Relaxed structures: Sb

Films of Sb with (0001) faces were cut to different thicknesses. Each has the bulk's composition, and bare surfaces. The in-plane lattice was held at the bulk's, and all atoms relaxed.

Sb (R-3m), relaxed in PBE (CP2K):
{"group": "R-3m", "cell": {"a": 4.387, "c": 11.559}, "sites": [["Sb", "6c", 0, 0, 0.2671]]}

The (0001) surface of Sb (R-3m), 3.7 Å film, relaxed in PBE+D3(BJ) (VASP):
2
Lattice="4.3253 0 0 -2.1626 3.7458 0 0 0 14.5333" pbc="T T F"
Sb 0 0 6.481
Sb 0 2.497 8.052

The (0001) surface of Sb (R-3m), 3.7 Å film, relaxed in PBE (CP2K):
2
Lattice="4.3869 0 0 -2.1935 3.7992 0 0 0 14.5333" pbc="T T F"
Sb 0 0 6.486
Sb 0 2.533 8.047

The (0001) surface of Sb (R-3m), 7.4 Å film, relaxed in PBE+D3(BJ) (VASP):
4
Lattice="4.3253 0 0 -2.1626 3.7458 0 0 0 18.2177" pbc="T T F"
Sb 0 0 6.46
Sb 0 2.497 7.996
Sb 2.163 1.249 10.221
Sb 0 0 11.757

The (0001) surface of Sb (R-3m), 7.4 Å film, relaxed in PBE (CP2K):
4
Lattice="4.3869 0 0 -2.1935 3.7992 0 0 0 18.2177" pbc="T T F"
Sb 0 0 6.396
Sb 0 2.533 7.928
Sb 2.193 1.266 10.29
Sb 0 0 11.822

The (0001) surface of Sb (R-3m), 11.1 Å film, relaxed in PBE+D3(BJ) (VASP):
6
Lattice="4.3253 0 0 -2.1626 3.7458 0 0 0 21.9021" pbc="T T F"
Sb 0 0 6.456
Sb 0 2.497 7.997
Sb 2.163 1.249 10.193
Sb 0 0 11.709
Sb 0 2.497 13.905
Sb 2.163 1.249 15.446

The (0001) surface of Sb (R-3m), 11.1 Å film, relaxed in PBE (CP2K):
6
Lattice="4.3869 0 0 -2.1935 3.7992 0 0 0 21.9021" pbc="T T F"
Sb 0 0 6.304
Sb 0 2.533 7.839
Sb 2.193 1.266 10.191
Sb 0 0 11.711
Sb 0 2.533 14.063
Sb 2.193 1.266 15.598

The (0001) surface of Sb (R-3m), 14.7 Å film, relaxed in PBE+D3(BJ) (VASP):
8
Lattice="4.3253 0 0 -2.1626 3.7458 0 0 0 25.5864" pbc="T T F"
Sb 0 0 6.442
Sb 0 2.497 7.984
Sb 2.163 1.249 10.185
Sb 0 0 11.711
Sb 0 2.497 13.875
Sb 2.163 1.249 15.401
Sb 0 0 17.602
Sb 0 2.497 19.144

The (0001) surface of Sb (R-3m), 14.7 Å film, relaxed in PBE (CP2K):
8
Lattice="4.3869 0 0 -2.1935 3.7992 0 0 0 25.5864" pbc="T T F"
Sb 0 0 6.206
Sb 0 2.533 7.74
Sb 2.193 1.266 10.098
Sb 0 0 11.625
Sb 0 2.533 13.962
Sb 2.193 1.266 15.488
Sb 0 0 17.846
Sb 0 2.533 19.381
